Relaxed structures: WP

In WP, one P atom in 18 was replaced by S or Se. All runs used one cell of 36 atoms, in which the atoms and the lattice relaxed.

WP (I41md), relaxed in revTPSS (VASP):
{"group": "I4_1md", "cell": {"a": 3.211, "c": 11.059}, "sites": [["P", "4a", 0, 0, 0.917], ["W", "4a", 0, 0, 0.499]]}

S substituting for P in WP (I41md), 1 in 18, relaxed in PBEsol (VASP):
{"group": "Imm2", "cell": {"a": 9.619, "b": 9.627, "c": 11.121}, "sites": [["P", "2b", 0, 0.5, 0.8331], ["P", "4c", 0.1673, 0.5, 0.5826], ["P", "4c", 0.1674, 0, 0.3345], ["P", "4d", 0, 0.1668, 0.8323], ["P", "4d", 0, 0.3339, 0.0838], ["P", "8e", 0.167, 0.3329, 0.3334], ["P", "8e", 0.1674, 0.1672, 0.5836], ["S", "2a", 0, 0, 0.0836], ["W", "2a", 0, 0, 0.6644], ["W", "2b", 0, 0.5, 0.4155], ["W", "4c", 0.1661, 0, 0.9144], ["W", "4c", 0.1668, 0.5, 0.1671], ["W", "4d", 0, 0.1665, 0.4163], ["W", "4d", 0, 0.3338, 0.665], ["W", "8e", 0.1663, 0.333, 0.9163], ["W", "8e", 0.1664, 0.1665, 0.1665]]}

S substituting for P in WP (I41md), 1 in 18, relaxed in revTPSS (VASP):
{"group": "Imm2", "cell": {"a": 9.623, "b": 9.632, "c": 11.069}, "sites": [["P", "2b", 0, 0.5, 0.8332], ["P", "4c", 0.1674, 0.5, 0.5828], ["P", "4c", 0.1675, 0, 0.3347], ["P", "4d", 0, 0.1668, 0.8323], ["P", "4d", 0, 0.334, 0.084], ["P", "8e", 0.1669, 0.3329, 0.3337], ["P", "8e", 0.1675, 0.1672, 0.5837], ["S", "2a", 0, 0, 0.0838], ["W", "2a", 0, 0, 0.6641], ["W", "2b", 0, 0.5, 0.4154], ["W", "4c", 0.1663, 0, 0.914], ["W", "4c", 0.1668, 0.5, 0.1669], ["W", "4d", 0, 0.1664, 0.4162], ["W", "4d", 0, 0.3338, 0.6647], ["W", "8e", 0.1663, 0.333, 0.9162], ["W", "8e", 0.1665, 0.1668, 0.1666]]}

Se substituting for P in WP (I41md), 1 in 18, relaxed in PBEsol (VASP):
{"group": "Imm2", "cell": {"a": 9.645, "b": 9.655, "c": 11.152}, "sites": [["P", "2b", 0, 0.5, 0.8329], ["P", "4c", 0.1675, 0.5, 0.5823], ["P", "4c", 0.169, 0, 0.3338], ["P", "4d", 0, 0.1676, 0.8316], ["P", "4d", 0, 0.3335, 0.0852], ["P", "8e", 0.1662, 0.3322, 0.3342], ["P", "8e", 0.1665, 0.1662, 0.5829], ["Se", "2a", 0, 0, 0.0839], ["W", "2a", 0, 0, 0.6636], ["W", "2b", 0, 0.5, 0.414], ["W", "4c", 0.167, 0.5, 0.1664], ["W", "4c", 0.1692, 0, 0.9088], ["W", "4d", 0, 0.165, 0.4166], ["W", "4d", 0, 0.3334, 0.6648], ["W", "8e", 0.1659, 0.3332, 0.9176], ["W", "8e", 0.1708, 0.1716, 0.169]]}

Se substituting for P in WP (I41md), 1 in 18, relaxed in revTPSS (VASP):
{"group": "Imm2", "cell": {"a": 9.648, "b": 9.659, "c": 11.099}, "sites": [["P", "2b", 0, 0.5, 0.8329], ["P", "4c", 0.1675, 0.5, 0.5825], ["P", "4c", 0.1691, 0, 0.3338], ["P", "4d", 0, 0.1676, 0.8316], ["P", "4d", 0, 0.3336, 0.0854], ["P", "8e", 0.1662, 0.3323, 0.3345], ["P", "8e", 0.1665, 0.1661, 0.583], ["Se", "2a", 0, 0, 0.0841], ["W", "2a", 0, 0, 0.6635], ["W", "2b", 0, 0.5, 0.414], ["W", "4c", 0.167, 0.5, 0.1663], ["W", "4c", 0.1691, 0, 0.9089], ["W", "4d", 0, 0.165, 0.4163], ["W", "4d", 0, 0.3334, 0.6645], ["W", "8e", 0.1659, 0.3332, 0.9174], ["W", "8e", 0.1707, 0.1717, 0.1688]]}
